Relaxed structures: La2YLuO6

One point defect at a time was put into La2YLuO6: O vacancy (site 1 of 2); Lu-on-La antisite (site 2 of 2); O interstitial. The perfect cell has 30 atoms. Its lattice was held, and the atoms relaxed.

La2YLuO6 (R3), relaxed in HSE06:
{"group": "R3", "cell": {"a": 5.93, "c": 15.516}, "sites": [["La", "3a", 0, 0, 0.1331], ["La", "3a", 0, 0, 0.866], ["Lu", "3a", 0, 0, 0.3519], ["O", "9b", 0.0175, 0.7203, 0.2537], ["O", "9b", 0.0536, 0.3615, 0.4136], ["Y", "3a", 0, 0, 0.6468]]}

A neutral O vacancy (site 1 of 2) in La2YLuO6 (R3), 30-atom cell, relaxed in HSE06:
29
Lattice="-2.965 5.1356 0 2.965 5.1356 0 0 0 -15.5161" pbc="T T T"
Y 0.018 3.446 -15.198
O 0.79 5.346 -14.284
O -1.681 6.971 -14.282
O 0.952 8.306 -14.281
La 0.02 0.04 -13.464
La 0.017 6.902 -12.389
O -0.692 1.614 -11.653
O 1.962 3.783 -11.634
O -1.217 5.052 -11.569
Lu 0.015 3.459 -10.668
Y 2.902 5.205 -10.079
O 0.724 1.931 -9.109
O 0.927 4.858 -9.111
La -0.093 6.737 -8.241
La -0.019 3.359 -7.185
O -0.981 5.355 -6.391
O 1.716 6.659 -6.415
O -0.758 8.354 -6.422
Lu -0.012 10.221 -5.461
Y 0.001 6.812 -4.844
O 1.262 5.196 -3.928
O -2.041 6.55 -3.945
O 0.781 8.712 -3.94
La 0.004 3.405 -3.079
La -2.955 5.132 -2.063
O -0.959 1.987 -1.236
O 1.745 3.3 -1.248
O -0.746 5 -1.242
Lu 0.016 6.859 -0.278

A neutral O vacancy (site 1 of 2) in La2YLuO6 (R3), 30-atom cell, relaxed in PBEsol:
29
Lattice="-2.9539 5.1163 0 2.9539 5.1163 0 0 0 -15.3072" pbc="T T T"
Y 0.021 3.431 -14.978
O 0.774 5.33 -14.076
O -1.663 6.948 -14.08
O 0.954 8.255 -14.072
La -2.931 5.149 -13.286
La 0.019 6.869 -12.21
O -0.674 1.603 -11.492
O 1.947 3.778 -11.478
O -1.221 5.014 -11.409
Lu 0.019 3.441 -10.532
Y 2.888 5.186 -9.923
O 0.695 1.935 -8.971
O 0.924 4.814 -8.963
La -0.088 6.716 -8.146
La -0.016 3.353 -7.075
O -0.728 8.328 -6.362
O -0.989 5.356 -6.323
O 1.694 6.619 -6.345
Lu -0.014 10.188 -5.411
Y 0.001 6.79 -4.77
O 1.269 5.184 -3.875
O -2.037 6.517 -3.894
O 0.766 8.692 -3.888
La 0.002 3.395 -3.048
La -2.943 5.115 -2.037
O -0.963 1.996 -1.232
O 1.736 3.279 -1.235
O -0.724 4.984 -1.237
Lu 0.018 6.833 -0.283

A neutral Lu-on-La antisite (site 2 of 2) in La2YLuO6 (R3), 30-atom cell, relaxed in HSE06:
30
Lattice="-2.965 5.1356 0 2.965 5.1356 0 0 0 -15.5161" pbc="T T T"
Y 0 3.424 -15.131
O 0.968 5.351 -14.279
O -1.78 6.758 -14.279
O 0.812 8.434 -14.279
Lu 0 0 -13.333
La 0 6.847 -12.477
O -0.706 1.549 -11.703
O 1.977 3.749 -11.703
O -1.27 4.973 -11.703
Lu 0 3.424 -10.707
Y 0 0 -10.102
O 0.805 1.901 -9.182
O -1.721 3.488 -9.182
O 0.916 4.882 -9.182
La 0 6.847 -8.252
La 0 3.424 -7.269
O -0.974 5.392 -6.405
O 1.748 6.731 -6.405
O -0.774 8.419 -6.405
Lu 0 0 -5.394
Y 0 6.847 -4.83
O 1.261 5.246 -3.885
O -2.017 6.556 -3.885
O 0.756 8.74 -3.885
La 0 3.424 -3.053
La 0 0 -1.943
O -0.991 2.026 -1.205
O 1.706 3.265 -1.205
O -0.715 4.981 -1.205
Lu 0 6.847 -0.276

A neutral Lu-on-La antisite (site 2 of 2) in La2YLuO6 (R3), 30-atom cell, relaxed in PBEsol:
30
Lattice="-2.9539 5.1163 0 2.9539 5.1163 0 0 0 -15.3072" pbc="T T T"
Y 0 3.411 -14.913
O 0.97 5.343 -14.094
O -1.766 6.721 -14.094
O 0.796 8.401 -14.094
Lu 0 0 -13.161
La 0 6.822 -12.306
O -0.689 1.547 -11.557
O 1.959 3.746 -11.557
O -1.269 4.94 -11.557
Lu 0 3.411 -10.572
Y 0 0 -9.952
O 0.789 1.901 -9.05
O -1.702 3.482 -9.05
O 0.913 4.85 -9.05
La 0 6.822 -8.142
La 0 3.411 -7.16
O -0.979 5.384 -6.321
O 1.735 6.693 -6.321
O -0.756 8.388 -6.321
Lu 0 0 -5.326
Y 0 6.822 -4.745
O 1.27 5.235 -3.82
O -2.009 6.515 -3.82
O 0.739 8.715 -3.82
La 0 3.411 -3.023
La 0 0 -1.899
O -0.994 2.036 -1.198
O 1.688 3.237 -1.198
O -0.694 4.959 -1.198
Lu 0 6.822 -0.291

A neutral Lu-on-La antisite (site 2 of 2) in La2YLuO6 (R3), 30-atom cell, relaxed in r2SCAN:
30
Lattice="-2.97 5.1441 0 2.97 5.1441 0 0 0 -15.48" pbc="T T T"
Y 0 3.429 -15.083
O 0.983 5.369 -14.252
O -1.782 6.752 -14.252
O 0.799 8.456 -14.252
Lu 0 0 -13.305
La 0 6.859 -12.441
O -0.688 1.56 -11.688
O 1.963 3.768 -11.688
O -1.275 4.96 -11.688
Lu 0 3.429 -10.691
Y 0 0 -10.077
O 0.802 1.908 -9.168
O -1.718 3.496 -9.168
O 0.917 4.884 -9.168
La 0 6.859 -8.235
La 0 3.429 -7.244
O -0.99 5.405 -6.387
O 1.754 6.728 -6.387
O -0.764 8.443 -6.387
Lu 0 0 -5.375
Y 0 6.859 -4.806
O 1.271 5.263 -3.869
O -2.018 6.556 -3.869
O 0.747 8.758 -3.869
La 0 3.429 -3.053
La 0 0 -1.913
O -1.007 2.042 -1.201
O 1.705 3.251 -1.201
O -0.698 4.995 -1.201
Lu 0 6.859 -0.279

A neutral O interstitial in La2YLuO6 (R3), 30-atom cell, relaxed in HSE06:
31
Lattice="-2.965 5.1356 0 2.965 5.1356 0 0 0 -15.5161" pbc="T T T"
Y -0.004 3.408 -15.141
O 0.92 8.271 -14.259
O 0.783 5.307 -14.25
O -1.703 6.935 -14.238
La -2.957 5.14 -13.4
La 0.011 6.871 -12.383
O -0.744 1.605 -11.584
O 2.012 3.729 -11.567
O -1.224 5.045 -11.587
Lu 0.015 3.468 -10.624
Y 0.017 0.058 -10.013
O 0.768 1.968 -9.124
O -1.672 3.589 -9.12
O 0.956 4.913 -9.112
La 0.004 6.932 -8.345
La 0.006 3.523 -7.221
O -1.092 5.549 -6.586
O -0.681 8.465 -6.551
O 1.737 6.818 -6.408
Lu 0.012 0.06 -5.556
Y -0.099 6.922 -4.978
O 0.86 4.767 -4.712
O -2.107 6.58 -3.985
O 0.645 8.814 -3.918
O 1.005 5.533 -3.476
La -0.104 3.334 -3.019
La 0.015 10.202 -1.973
O -0.996 1.94 -1.203
O 1.702 3.253 -1.215
O -0.809 4.948 -1.133
Lu -0.015 6.815 -0.246

A neutral O interstitial in La2YLuO6 (R3), 30-atom cell, relaxed in PBEsol:
31
Lattice="-2.9539 5.1163 0 2.9539 5.1163 0 0 0 -15.3072" pbc="T T T"
Y -0.003 3.393 -14.918
O 0.915 8.228 -14.062
O 0.765 5.291 -14.043
O -1.684 6.913 -14.034
La -2.947 5.119 -13.22
La 0.011 6.845 -12.2
O -0.724 1.603 -11.434
O 2 3.73 -11.411
O -1.229 5.016 -11.435
Lu 0.016 3.459 -10.489
Y 0.019 0.065 -9.853
O 0.752 1.977 -8.99
O -1.649 3.588 -8.988
O 0.951 4.888 -8.98
La 0.005 6.915 -8.249
La 0.006 3.521 -7.108
O -1.116 5.551 -6.516
O -0.654 8.44 -6.48
O 1.725 6.787 -6.327
Lu 0.002 0.065 -5.475
Y -0.104 6.897 -4.91
O 0.824 4.729 -4.702
O -2.085 6.536 -3.909
O 0.62 8.785 -3.851
O 1.05 5.498 -3.462
La -0.099 3.317 -2.981
La 0.019 10.154 -1.93
O -1.006 1.936 -1.197
O 1.685 3.221 -1.201
O -0.777 4.926 -1.133
Lu -0.016 6.786 -0.251

A neutral O interstitial in La2YLuO6 (R3), 30-atom cell, relaxed in r2SCAN:
31
Lattice="-2.97 5.1441 0 2.97 5.1441 0 0 0 -15.48" pbc="T T T"
Y -0.003 3.411 -15.098
O 0.778 5.317 -14.216
O -1.699 6.944 -14.206
O 0.917 8.28 -14.234
La -2.963 5.147 -13.371
La 0.011 6.883 -12.339
O -0.732 1.62 -11.557
O -1.226 5.042 -11.559
O 2.004 3.743 -11.536
Lu 0.015 3.477 -10.598
Y 0.017 0.064 -9.975
O 0.76 1.982 -9.101
O -1.665 3.604 -9.097
O 0.956 4.919 -9.089
La 0.002 6.952 -8.338
La 0.004 3.54 -7.184
O -1.126 5.576 -6.577
O -0.659 8.492 -6.546
O 1.743 6.823 -6.385
Lu 0.002 0.064 -5.526
Y -0.104 6.936 -4.968
O 0.835 4.753 -4.747
O -2.095 6.58 -3.961
O 0.627 8.831 -3.901
O 1.053 5.537 -3.504
La -0.103 3.333 -3.018
La 0.019 10.21 -1.946
O -1.015 1.943 -1.203
O 1.702 3.235 -1.212
O -0.787 4.959 -1.139
Lu -0.015 6.822 -0.247
